Relaxed structures: Sr2AuAl7

In Sr2AuAl7, every Sr atom was replaced by Ca, Ba or La. Each began in the structure of Sr2AuAl7, and the atoms and the lattice relaxed within its symmetry.

Sr2AuAl7 (P-4m2), relaxed in PBEsol (our DFT code):
{"group": "P-4m2", "cell": {"a": 4.324, "c": 11.363}, "sites": [["Al", "1b", 0.5, 0.5, 0], ["Al", "1c", 0.5, 0.5, 0.5], ["Al", "1d", 0, 0, 0.5], ["Al", "2g", 0, 0.5, 0.6389], ["Al", "2g", 0, 0.5, 0.8689], ["Au", "1a", 0, 0, 0], ["Sr", "2g", 0, 0.5, 0.2479]]}

Sr2AuAl7 (P-4m2), relaxed in SCAN (VASP):
{"group": "P-4m2", "cell": {"a": 4.344, "c": 11.329}, "sites": [["Al", "1b", 0.5, 0.5, 0], ["Al", "1c", 0.5, 0.5, 0.5], ["Al", "1d", 0, 0, 0.5], ["Al", "2g", 0, 0.5, 0.6385], ["Al", "2g", 0, 0.5, 0.871], ["Au", "1a", 0, 0, 0], ["Sr", "2g", 0, 0.5, 0.2456]]}

Sr2AuAl7 (P-4m2), relaxed in OFR2 (VASP):
{"group": "P-4m2", "cell": {"a": 4.34, "c": 11.35}, "sites": [["Al", "1b", 0.5, 0.5, 0], ["Al", "1c", 0.5, 0.5, 0.5], ["Al", "1d", 0, 0, 0.5], ["Al", "2g", 0, 0.5, 0.6383], ["Al", "2g", 0, 0.5, 0.8695], ["Au", "1a", 0, 0, 0], ["Sr", "2g", 0, 0.5, 0.2468]]}

Ca2AuAl7 (P-4m2), relaxed in PBEsol (our DFT code):
{"group": "P-4m2", "cell": {"a": 4.214, "c": 11.358}, "sites": [["Al", "1b", 0.5, 0.5, 0], ["Al", "1c", 0.5, 0.5, 0.5], ["Al", "1d", 0, 0, 0.5], ["Al", "2g", 0, 0.5, 0.6416], ["Al", "2g", 0, 0.5, 0.8655], ["Au", "1a", 0, 0, 0], ["Ca", "2g", 0, 0.5, 0.2449]]}

Ca2AuAl7 (P-4m2), relaxed in SCAN (VASP):
{"group": "P-4m2", "cell": {"a": 4.227, "c": 11.3}, "sites": [["Al", "1b", 0.5, 0.5, 0], ["Al", "1c", 0.5, 0.5, 0.5], ["Al", "1d", 0, 0, 0.5], ["Al", "2g", 0, 0.5, 0.6414], ["Al", "2g", 0, 0.5, 0.8675], ["Au", "1a", 0, 0, 0], ["Ca", "2g", 0, 0.5, 0.2402]]}

Ca2AuAl7 (P-4m2), relaxed in OFR2 (VASP):
{"group": "P-4m2", "cell": {"a": 4.226, "c": 11.32}, "sites": [["Al", "1b", 0.5, 0.5, 0], ["Al", "1c", 0.5, 0.5, 0.5], ["Al", "1d", 0, 0, 0.5], ["Al", "2g", 0, 0.5, 0.6411], ["Al", "2g", 0, 0.5, 0.8662], ["Au", "1a", 0, 0, 0], ["Ca", "2g", 0, 0.5, 0.2435]]}

Ba2AuAl7 (P-4m2), relaxed in PBEsol (our DFT code):
{"group": "P-4m2", "cell": {"a": 4.453, "c": 11.375}, "sites": [["Al", "1b", 0.5, 0.5, 0], ["Al", "1c", 0.5, 0.5, 0.5], ["Al", "1d", 0, 0, 0.5], ["Al", "2g", 0, 0.5, 0.6353], ["Al", "2g", 0, 0.5, 0.8734], ["Au", "1a", 0, 0, 0], ["Ba", "2g", 0, 0.5, 0.2504]]}

Ba2AuAl7 (P-4m2), relaxed in SCAN (VASP):
{"group": "P-4m2", "cell": {"a": 4.512, "c": 11.267}, "sites": [["Al", "1b", 0.5, 0.5, 0], ["Al", "1c", 0.5, 0.5, 0.5], ["Al", "1d", 0, 0, 0.5], ["Al", "2g", 0, 0.5, 0.6345], ["Al", "2g", 0, 0.5, 0.8781], ["Au", "1a", 0, 0, 0], ["Ba", "2g", 0, 0.5, 0.2471]]}

Ba2AuAl7 (P-4m2), relaxed in OFR2 (VASP):
{"group": "P-4m2", "cell": {"a": 4.482, "c": 11.341}, "sites": [["Al", "1b", 0.5, 0.5, 0], ["Al", "1c", 0.5, 0.5, 0.5], ["Al", "1d", 0, 0, 0.5], ["Al", "2g", 0, 0.5, 0.6343], ["Al", "2g", 0, 0.5, 0.8746], ["Au", "1a", 0, 0, 0], ["Ba", "2g", 0, 0.5, 0.2492]]}

La2AuAl7 (P-4m2), relaxed in PBEsol (our DFT code):
{"group": "P-4m2", "cell": {"a": 4.3, "c": 11.063}, "sites": [["Al", "1b", 0.5, 0.5, 0], ["Al", "1c", 0.5, 0.5, 0.5], ["Al", "1d", 0, 0, 0.5], ["Al", "2g", 0, 0.5, 0.6395], ["Al", "2g", 0, 0.5, 0.8685], ["Au", "1a", 0, 0, 0], ["La", "2g", 0, 0.5, 0.2508]]}

La2AuAl7 (P-4m2), relaxed in SCAN (VASP):
{"group": "P-4m2", "cell": {"a": 4.346, "c": 10.947}, "sites": [["Al", "1b", 0.5, 0.5, 0], ["Al", "1c", 0.5, 0.5, 0.5], ["Al", "1d", 0, 0, 0.5], ["Al", "2g", 0, 0.5, 0.6384], ["Al", "2g", 0, 0.5, 0.8718], ["Au", "1a", 0, 0, 0], ["La", "2g", 0, 0.5, 0.2484]]}

La2AuAl7 (P-4m2), relaxed in OFR2 (VASP):
{"group": "P-4m2", "cell": {"a": 4.318, "c": 11.017}, "sites": [["Al", "1b", 0.5, 0.5, 0], ["Al", "1c", 0.5, 0.5, 0.5], ["Al", "1d", 0, 0, 0.5], ["Al", "2g", 0, 0.5, 0.639], ["Al", "2g", 0, 0.5, 0.8691], ["Au", "1a", 0, 0, 0], ["La", "2g", 0, 0.5, 0.25]]}

La2AuAl7 (P-4m2), held on the lattice of Sr2AuAl7, relaxed in r2SCAN (our DFT code):
{"group": "P-4m2", "cell": {"a": 4.363, "c": 11.409}, "sites": [["Al", "1b", 0.5, 0.5, 0], ["Al", "1c", 0.5, 0.5, 0.5], ["Al", "1d", 0, 0, 0.5], ["Al", "2g", 0, 0.5, 0.6393], ["Al", "2g", 0, 0.5, 0.8694], ["Au", "1a", 0, 0, 0], ["La", "2g", 0, 0.5, 0.2497]]}

La2AuAl7 (P-4m2), held on the lattice of Sr2AuAl7, relaxed in PBEsol (our DFT code):
{"group": "P-4m2", "cell": {"a": 4.324, "c": 11.363}, "sites": [["Al", "1b", 0.5, 0.5, 0], ["Al", "1c", 0.5, 0.5, 0.5], ["Al", "1d", 0, 0, 0.5], ["Al", "2g", 0, 0.5, 0.6406], ["Al", "2g", 0, 0.5, 0.8685], ["Au", "1a", 0, 0, 0], ["La", "2g", 0, 0.5, 0.2502]]}

La2AuAl7 (P-4m2), held on the lattice of Sr2AuAl7, relaxed in SCAN (VASP):
{"group": "P-4m2", "cell": {"a": 4.344, "c": 11.328}, "sites": [["Al", "1b", 0.5, 0.5, 0], ["Al", "1c", 0.5, 0.5, 0.5], ["Al", "1d", 0, 0, 0.5], ["Al", "2g", 0, 0.5, 0.6398], ["Al", "2g", 0, 0.5, 0.871], ["Au", "1a", 0, 0, 0], ["La", "2g", 0, 0.5, 0.248]]}

La2AuAl7 (P-4m2), held on the lattice of Sr2AuAl7, relaxed in OFR2 (VASP):
{"group": "P-4m2", "cell": {"a": 4.34, "c": 11.35}, "sites": [["Al", "1b", 0.5, 0.5, 0], ["Al", "1c", 0.5, 0.5, 0.5], ["Al", "1d", 0, 0, 0.5], ["Al", "2g", 0, 0.5, 0.6401], ["Al", "2g", 0, 0.5, 0.8691], ["Au", "1a", 0, 0, 0], ["La", "2g", 0, 0.5, 0.2487]]}
